Relaxed structures: Mo2Ru2CN

One point defect at a time was put into Mo2Ru2CN: Mo vacancy (next to 2 C and 1 N); Ru vacancy (next to 1 C and 2 N). The perfect cell has 36 atoms. Its lattice was held, and the atoms relaxed.

A neutral Mo vacancy (next to 2 C and 1 N) in Mo2Ru2CN (Pm), 36-atom cell, relaxed in r2SCAN:
35
Lattice="4.9199 5.8083 -0.0281 1.6685 -5.8083 -4.8404 -3.2514 5.8083 -4.8122" pbc="T T T"
N -1.568 -0.003 -9.588
Ru 1.669 5.806 -8.387
Mo -0.77 1.449 -8.303
Ru 1.657 2.944 -8.344
Mo 4.14 4.362 -8.317
Ru 0.817 -1.441 -6.203
Mo 3.309 0.017 -6.154
Ru 0.818 1.438 -6.205
Ru 0.847 4.352 -6.184
Ru 0.825 7.281 -6.19
Mo -1.606 2.879 -6.087
Mo 3.294 2.942 -6.134
C 4.229 -1.444 -4.886
C 4.225 1.447 -4.891
C 4.223 4.328 -4.859
N 1.711 -2.932 -4.768
N 1.731 -0.01 -4.814
C -0.703 1.462 -4.826
N 1.678 2.895 -4.782
C -0.749 4.353 -4.832
N 1.557 5.819 -4.774
C -0.728 7.273 -4.812
N 1.694 8.749 -4.788
Ru -0.044 -0.006 -3.594
Ru 4.918 2.866 -3.55
Mo 2.48 4.381 -3.588
Mo 2.483 7.246 -3.584
Mo 2.496 -1.453 -3.496
Mo 2.487 1.439 -3.49
Ru -0.023 2.912 -3.502
Ru -0.046 5.807 -3.487
Ru 4.066 4.358 -1.461
Ru -0.839 1.438 -1.421
Mo 1.611 -0.01 -1.297
Mo 1.629 2.894 -1.316

A neutral Mo vacancy (next to 2 C and 1 N) in Mo2Ru2CN (Pm), 36-atom cell, relaxed in PBEsol (doubtful: it relaxed to a cell whose proportions differ from the given one's by over 8%):
35
Lattice="4.8923 5.7703 -0.0302 1.6613 -5.7703 -4.8151 -3.231 5.7703 -4.7849" pbc="T T T"
N 3.327 5.77 -9.572
Mo -0.758 1.435 -8.267
Ru 1.657 2.92 -8.293
Mo 4.126 4.342 -8.285
Ru 1.665 5.77 -8.34
Ru 0.826 -1.438 -6.163
Ru 0.822 1.426 -6.166
Ru 0.83 7.241 -6.151
Mo 3.291 0.015 -6.12
Mo 3.277 2.917 -6.097
Ru 0.85 4.322 -6.143
Mo -1.599 2.864 -6.049
C 4.208 -1.435 -4.854
C 4.203 1.439 -4.858
N 1.688 -2.915 -4.751
N 1.715 -0.014 -4.79
C -0.703 1.445 -4.804
N 1.659 2.866 -4.766
C -0.734 4.325 -4.799
C 4.196 4.307 -4.839
N 1.553 5.783 -4.765
C -0.716 7.224 -4.783
N 1.673 8.706 -4.767
Ru -0.033 -0.007 -3.569
Mo 2.464 4.348 -3.578
Mo 2.464 7.202 -3.575
Mo 2.481 -1.448 -3.488
Mo 2.473 1.431 -3.484
Ru -0.016 2.889 -3.484
Ru 4.895 2.854 -3.531
Ru -0.032 5.769 -3.466
Ru -0.831 1.43 -1.409
Ru 4.049 4.33 -1.45
Mo 1.602 -0.009 -1.284
Mo 1.617 2.877 -1.302

A neutral Ru vacancy (next to 1 C and 2 N) in Mo2Ru2CN (Pm), 36-atom cell, relaxed in r2SCAN:
35
Lattice="4.9199 5.8083 -0.0281 1.6685 -5.8083 -4.8404 -3.2514 5.8083 -4.8122" pbc="T T T"
N -1.536 0.072 -9.58
Ru 1.597 2.923 -8.359
Ru 1.639 5.804 -8.378
Mo -0.764 -1.413 -8.308
Mo -0.72 1.45 -8.252
Ru 0.795 7.244 -6.257
Ru 0.836 -1.469 -6.218
Ru 0.849 4.369 -6.209
Mo 3.282 -0.045 -6.126
Mo -1.624 2.903 -6.087
Mo 3.292 2.93 -6.117
Mo 3.301 5.854 -6.106
C 4.238 -1.474 -4.886
C 4.194 1.439 -4.896
C 4.223 4.354 -4.885
N 1.715 -2.995 -4.76
N 1.693 -0.066 -4.788
C -0.797 1.462 -4.811
N 1.701 2.943 -4.785
C -0.687 4.375 -4.84
N 1.695 5.821 -4.769
C -0.683 7.264 -4.831
N 1.684 8.76 -4.78
Ru -0.024 0.03 -3.58
Mo 2.453 1.442 -3.568
Ru -0.023 2.876 -3.584
Ru 4.887 2.89 -3.557
Mo 2.489 -1.488 -3.502
Mo 2.488 4.362 -3.511
Ru -0.072 5.799 -3.518
Mo 2.44 7.281 -3.494
Ru 4.096 4.35 -1.437
Ru 4.069 7.259 -1.437
Mo 1.623 0.01 -1.311
Mo 1.621 2.88 -1.319

A neutral Ru vacancy (next to 1 C and 2 N) in Mo2Ru2CN (Pm), 36-atom cell, relaxed in PBEsol (doubtful: it relaxed to a cell whose proportions differ from the given one's by over 8%):
35
Lattice="4.8923 5.7703 -0.0302 1.6613 -5.7703 -4.8151 -3.231 5.7703 -4.7849" pbc="T T T"
N -1.531 0.081 -9.534
Mo -0.757 -1.406 -8.277
Ru 1.607 2.901 -8.303
Ru 1.645 5.768 -8.329
Mo -0.714 1.441 -8.21
Ru 0.836 -1.468 -6.178
Ru 0.851 4.346 -6.171
Ru 0.802 7.199 -6.213
Mo 3.261 -0.041 -6.088
Mo 3.268 2.905 -6.083
Mo 3.282 5.809 -6.075
Mo -1.616 2.883 -6.049
C 4.219 -1.464 -4.853
C 4.182 1.43 -4.866
C 4.2 4.323 -4.855
N 1.67 -0.06 -4.778
C -0.783 1.453 -4.782
N 1.677 2.918 -4.774
C -0.681 4.349 -4.811
N 1.671 5.781 -4.753
C -0.676 7.217 -4.793
N 1.659 8.703 -4.765
N 1.703 -2.979 -4.741
Ru -0.012 0.029 -3.56
Mo 2.444 1.433 -3.562
Ru -0.011 2.86 -3.562
Mo 2.477 -1.473 -3.5
Ru 4.873 2.872 -3.537
Mo 2.476 4.33 -3.505
Ru -0.057 5.761 -3.487
Mo 2.426 7.231 -3.49
Ru 4.076 4.322 -1.426
Ru 4.048 7.21 -1.433
Mo 1.613 0.012 -1.296
Mo 1.611 2.863 -1.304
